Crystal record: Na6LaLuAs4 (C2/m)

Na6LaLuAs4 was modelled from Li3LaAs2 (P-3m1) by replacing Li by Na, then replacing 50% of the La by Lu in an ordered pattern.

How was it computed?
PBEsol: plane-wave DFT (VASP), gave the structure
HSE06: hybrid DFT (VASP), at the PBEsol geometry
PET-OMAD-S: machine-learned potential, relaxed for itself

Computing times, on virtual CPUs of a shared Intel Xeon server
Method | k-points | One run
PBEsol (VASP) | 6×6×6 | not given
OFR2 (VASP) | 6×6×6 | not given
r2SCAN (GPAW) | 6×6×6 | 62 min on 8 CPUs
HSE06 (VASP) | 3×3×3 | not given
PET-OMAD-S | n/a | under 1 s on 1 CPU
One run is the wall time to compute the 12-atom cell from scratch, at fixed geometry with those k-points, plus any analysis of its bands, orbitals and charges, which differs between methods.

Where are the atoms?
{"space_group": "C2/m (No. 12)", "abc_angstrom": [16.551, 4.65, 8.04], "angles": [90, 119.02, 90], "sites": [["Na", "4i", 0.244, 0, 0.2448], ["Na", "4i", 0.1632, 0, 0.8289], ["Na", "4i", 0.666, 0, 0.3338], ["As", "4i", 0.108, 0, 0.4336], ["As", "4i", 0.3933, 0, 0.0527], ["Lu", "2a", 0, 0, 0], ["La", "2d", 0, 0.5, 0.5]]}

What is known of its stability?
At 0 K, PET-OMAD-S finds no imaginary vibration in a supercell of 24 atoms. Its PBEsol energy of mixing from Na3LaAs2 and Na3LuAs2 in the P-3m1 structure is +10 meV/atom.

What does the calculation predict?
Property | PBEsol | HSE06 | PET-OMAD-S
Band gap (eV) | 0.83 | 1.42 | n/a
Formation energy (eV/atom) | −0.642 | n/a | −0.622
Volume per atom (Å³) | 22.55 | n/a | 22.68
Bulk modulus (GPa) | 41 | n/a | 39
Shear modulus (GPa) | 26 | n/a | 24

In PBEsol the gap is indirect; the valence edge is mainly As p. MS1 in the program VASP has no result, as its relaxation didn't settle in 14 steps.